Relaxed structures: Sr2CaAu

In Sr2CaAu, every Au atom was replaced by Cu, Zn or Ag. Each began in the structure of Sr2CaAu, and the atoms and the lattice relaxed within its symmetry.

Sr2CaAu (P4mm), relaxed in PBEsol (our DFT code):
{"group": "P4mm", "cell": {"a": 3.802, "c": 9.829}, "sites": [["Au", "1b", 0.5, 0.5, 0.8078], ["Ca", "1a", 0, 0, 0.6488], ["Sr", "1a", 0, 0, 0.9979], ["Sr", "1b", 0.5, 0.5, 0.3376]]}

Sr2CaAu (P4mm), relaxed in MS-B86bl (VASP):
{"group": "P4mm", "cell": {"a": 3.92, "c": 10.126}, "sites": [["Au", "1b", 0.5, 0.5, 0.8086], ["Ca", "1a", 0, 0, 0.6503], ["Sr", "1a", 0, 0, 0.9956], ["Sr", "1b", 0.5, 0.5, 0.3376]]}

Sr2CaAu (P4mm), relaxed in r2SCAN+rVV10 (our DFT code):
{"group": "P4mm", "cell": {"a": 3.823, "c": 10.024}, "sites": [["Au", "1b", 0.5, 0.5, 0.8078], ["Ca", "1a", 0, 0, 0.6505], ["Sr", "1a", 0, 0, 0.9961], ["Sr", "1b", 0.5, 0.5, 0.3376]]}

Sr2CaCu (P4mm), relaxed in PBEsol (our DFT code):
{"group": "P4mm", "cell": {"a": 3.762, "c": 9.836}, "sites": [["Ca", "1a", 0, 0, 0.6492], ["Cu", "1b", 0.5, 0.5, 0.8085], ["Sr", "1a", 0, 0, 0.9977], ["Sr", "1b", 0.5, 0.5, 0.3366]]}

Sr2CaCu (P4mm), relaxed in MS-B86bl (VASP):
{"group": "P4mm", "cell": {"a": 3.915, "c": 10.138}, "sites": [["Ca", "1a", 0, 0, 0.649], ["Cu", "1b", 0.5, 0.5, 0.8092], ["Sr", "1a", 0, 0, 0.9971], ["Sr", "1b", 0.5, 0.5, 0.3368]]}

Sr2CaCu (P4mm), relaxed in r2SCAN+rVV10 (our DFT code):
{"group": "P4mm", "cell": {"a": 3.799, "c": 10.034}, "sites": [["Ca", "1a", 0, 0, 0.6509], ["Cu", "1b", 0.5, 0.5, 0.8081], ["Sr", "1a", 0, 0, 0.9961], ["Sr", "1b", 0.5, 0.5, 0.337]]}

Sr2CaZn (P4mm), relaxed in PBEsol (our DFT code):
{"group": "P4mm", "cell": {"a": 3.867, "c": 9.782}, "sites": [["Ca", "1a", 0, 0, 0.6438], ["Sr", "1a", 0, 0, 0.0036], ["Sr", "1b", 0.5, 0.5, 0.3389], ["Zn", "1b", 0.5, 0.5, 0.8058]]}

Sr2CaZn (P4mm), relaxed in MS-B86bl (VASP):
{"group": "P4mm", "cell": {"a": 4.012, "c": 10.16}, "sites": [["Ca", "1a", 0, 0, 0.6439], ["Sr", "1a", 0, 0, 0.0028], ["Sr", "1b", 0.5, 0.5, 0.339], ["Zn", "1b", 0.5, 0.5, 0.8064]]}

Sr2CaZn (P4mm), relaxed in r2SCAN+rVV10 (our DFT code):
{"group": "P4mm", "cell": {"a": 3.908, "c": 9.978}, "sites": [["Ca", "1a", 0, 0, 0.6461], ["Sr", "1a", 0, 0, 0.0013], ["Sr", "1b", 0.5, 0.5, 0.3395], ["Zn", "1b", 0.5, 0.5, 0.8052]]}

Sr2CaAg (P4mm), relaxed in PBEsol (our DFT code):
{"group": "P4mm", "cell": {"a": 3.866, "c": 9.868}, "sites": [["Ag", "1b", 0.5, 0.5, 0.8072], ["Ca", "1a", 0, 0, 0.643], ["Sr", "1a", 0, 0, 0.0043], ["Sr", "1b", 0.5, 0.5, 0.3376]]}

Sr2CaAg (P4mm), relaxed in MS-B86bl (VASP):
{"group": "P4mm", "cell": {"a": 4.007, "c": 10.177}, "sites": [["Ag", "1b", 0.5, 0.5, 0.8073], ["Ca", "1a", 0, 0, 0.6441], ["Sr", "1a", 0, 0, 0.0027], ["Sr", "1b", 0.5, 0.5, 0.3381]]}

Sr2CaAg (P4mm), relaxed in r2SCAN+rVV10 (our DFT code):
{"group": "P4mm", "cell": {"a": 3.898, "c": 10.07}, "sites": [["Ag", "1b", 0.5, 0.5, 0.8071], ["Ca", "1a", 0, 0, 0.6447], ["Sr", "1a", 0, 0, 0.0026], ["Sr", "1b", 0.5, 0.5, 0.3377]]}

Sr2CaCu (P4mm), held on the lattice of Sr2CaAu, relaxed in r2SCAN (our DFT code):
{"group": "P4mm", "cell": {"a": 3.851, "c": 10.065}, "sites": [["Ca", "1a", 0, 0, 0.6509], ["Cu", "1b", 0.5, 0.5, 0.8076], ["Sr", "1a", 0, 0, 0.9959], ["Sr", "1b", 0.5, 0.5, 0.3376]]}

Sr2CaCu (P4mm), held on the lattice of Sr2CaAu, relaxed in PBEsol (our DFT code):
{"group": "P4mm", "cell": {"a": 3.802, "c": 9.829}, "sites": [["Ca", "1a", 0, 0, 0.6492], ["Cu", "1b", 0.5, 0.5, 0.8081], ["Sr", "1a", 0, 0, 0.9977], ["Sr", "1b", 0.5, 0.5, 0.3371]]}

Sr2CaCu (P4mm), held on the lattice of Sr2CaAu, relaxed in MS-B86bl (VASP):
{"group": "P4mm", "cell": {"a": 3.92, "c": 10.126}, "sites": [["Ca", "1a", 0, 0, 0.6489], ["Cu", "1b", 0.5, 0.5, 0.8091], ["Sr", "1a", 0, 0, 0.9972], ["Sr", "1b", 0.5, 0.5, 0.3369]]}

Sr2CaCu (P4mm), held on the lattice of Sr2CaAu, relaxed in r2SCAN+rVV10 (our DFT code):
{"group": "P4mm", "cell": {"a": 3.823, "c": 10.024}, "sites": [["Ca", "1a", 0, 0, 0.6508], ["Cu", "1b", 0.5, 0.5, 0.8079], ["Sr", "1a", 0, 0, 0.9961], ["Sr", "1b", 0.5, 0.5, 0.3373]]}
